Relaxed structures: CdZnSe2

In CdZnSe2, one Se atom in 16 was replaced by S or Sb. All runs used one cell of 32 atoms, in which the atoms and the lattice relaxed.

CdZnSe2 (I-42d), relaxed in r2SCAN:
{"group": "I-42d", "cell": {"a": 5.925, "c": 11.662}, "sites": [["Cd", "4a", 0, 0, 0], ["Se", "8d", 0.2221, 0.75, 0.625], ["Zn", "4b", 0, 0, 0.5]]}

S substituting for Se in CdZnSe2 (I-42d), 1 in 16, relaxed in r2SCAN:
32
Lattice="-5.908 -5.9092 -0.0051 5.908 -5.9092 0.0051 0.0101 -5.9092 11.6244" pbc="T T T"
Zn -2.947 -8.85 0.022
Cd -0.017 -5.917 0.034
Se -1.625 -10.339 1.466
Se -4.268 -7.364 1.468
Se 1.635 -7.406 1.475
Se -1.672 -4.433 1.475
Zn 2.961 -5.917 2.91
Cd -0.002 -2.957 2.901
Cd 0.034 -8.91 2.96
Zn -3.01 -5.868 2.966
S 1.481 -10.509 4.36
Se -1.479 -7.22 4.351
Se 4.44 -7.22 4.37
Se 1.481 -4.598 4.36
Zn 0.064 -11.777 5.749
Cd -2.945 -8.866 5.815
Cd 2.928 -8.91 5.761
Zn 0 -5.917 5.811
Se 1.322 -13.273 7.247
Se -1.275 -10.342 7.24
Se 1.326 -7.406 7.246
Se 4.587 -10.339 7.255
Zn 0 -14.759 8.694
Cd -2.93 -11.826 8.682
Cd 2.954 -11.811 8.734
Zn 0.016 -8.869 8.723
Se -4.417 -10.175 10.133
Se -1.468 -13.457 10.17
Se 1.48 -10.175 10.207
Se -1.468 -7.551 10.17
Cd -5.89 -11.811 11.606
Zn -2.952 -8.869 11.617

S substituting for Se in CdZnSe2 (I-42d), 1 in 16, relaxed in PBEsol:
32
Lattice="-5.8626 -5.8637 -0.0045 5.8626 -5.8637 0.0045 0.0089 -5.8637 11.5566" pbc="T T T"
Zn -2.924 -8.782 0.023
Cd -0.016 -5.872 0.034
Se -1.607 -10.26 1.458
Se -4.24 -7.306 1.461
Se 1.618 -7.35 1.466
Se -1.655 -4.4 1.467
Cd 0.034 -8.842 2.943
Zn 2.938 -5.872 2.893
Cd -0.003 -2.934 2.884
Zn -2.989 -5.821 2.952
S 1.469 -10.421 4.335
Se -1.468 -7.17 4.325
Se 4.406 -7.17 4.345
Se 1.469 -4.557 4.335
Zn 0.064 -11.684 5.714
Cd 2.903 -8.842 5.727
Cd -2.922 -8.798 5.782
Zn 0 -5.872 5.777
Se 1.315 -13.17 7.204
Se -1.27 -10.264 7.198
Se 4.545 -10.26 7.211
Se 1.32 -7.35 7.204
Zn -0.001 -14.645 8.642
Cd -2.909 -11.736 8.631
Cd 2.93 -11.72 8.683
Zn 0.014 -8.801 8.673
Se -1.458 -13.349 10.111
Se -4.384 -10.101 10.073
Se 1.468 -10.101 10.149
Se -1.458 -7.489 10.111
Cd -5.846 -11.72 11.539
Zn -2.93 -8.801 11.549

Sb substituting for Se in CdZnSe2 (I-42d), 1 in 16, spin-polarized, relaxed in r2SCAN:
32
Lattice="-5.9019 -5.9124 0.0114 5.9019 -5.9124 -0.0114 -0.0224 -5.9124 11.8826" pbc="T T T"
Zn 2.97 -8.852 0.007
Cd 5.879 -5.931 0.026
Se -4.263 -7.456 1.443
Se 1.656 -7.344 1.447
Se -1.577 -4.433 1.434
Se -1.672 -10.34 1.467
Zn -2.924 -5.939 2.827
Cd -0.021 -8.81 2.893
Zn 2.952 -5.9 2.969
Cd -0.002 -2.955 2.986
Se -1.502 -7.211 4.445
Sb 1.467 -10.533 4.453
Se 4.436 -7.211 4.462
Se 1.467 -4.605 4.453
Cd -2.966 -8.868 5.931
Zn -0.018 -5.9 5.937
Cd 2.955 -8.81 6.013
Zn -0.044 -11.852 6.091
Se 4.606 -10.34 7.439
Se 1.295 -13.369 7.475
Se -1.39 -10.345 7.484
Se 1.278 -7.344 7.459
Cd 2.957 -11.844 8.868
Zn -0.036 -8.852 8.9
Zn -0.004 -14.818 8.973
Cd -3.007 -11.809 8.992
Se 1.469 -10.189 10.31
Se -1.495 -13.475 10.4
Se -1.495 -7.553 10.4
Se -4.459 -10.189 10.49
Cd 0.017 -11.809 11.809
Zn 2.916 -8.906 11.816

Sb substituting for Se in CdZnSe2 (I-42d), 1 in 16, spin-polarized, relaxed in PBEsol:
32
Lattice="-5.856 -5.8634 0.0107 5.856 -5.8634 -0.0107 -0.0209 -5.8634 11.8139" pbc="T T T"
Zn 2.947 -8.777 0.009
Cd 5.832 -5.882 0.03
Se -4.233 -7.395 1.436
Se 1.637 -7.285 1.443
Se -1.557 -4.392 1.427
Se -1.656 -10.253 1.46
Zn -2.895 -5.89 2.807
Cd -0.022 -8.74 2.88
Zn 2.931 -5.853 2.954
Cd 0.001 -2.928 2.972
Sb 1.456 -10.449 4.428
Se -1.491 -7.155 4.418
Se 4.403 -7.155 4.437
Se 1.456 -4.564 4.428
Cd -2.944 -8.792 5.893
Zn -0.019 -5.853 5.901
Cd 2.934 -8.74 5.975
Zn -0.049 -11.753 6.059
Se 1.29 -13.258 7.43
Se -1.387 -10.256 7.439
Se 4.568 -10.253 7.395
Se 1.276 -7.285 7.412
Cd 2.936 -11.746 8.814
Zn -0.035 -8.777 8.846
Zn -0.001 -14.697 8.924
Cd -2.984 -11.711 8.938
Se 1.458 -10.11 10.247
Se -1.482 -13.358 10.34
Se -1.482 -7.484 10.34
Se -4.422 -10.11 10.432
Cd 0.019 -11.711 11.741
Zn 2.892 -8.833 11.745
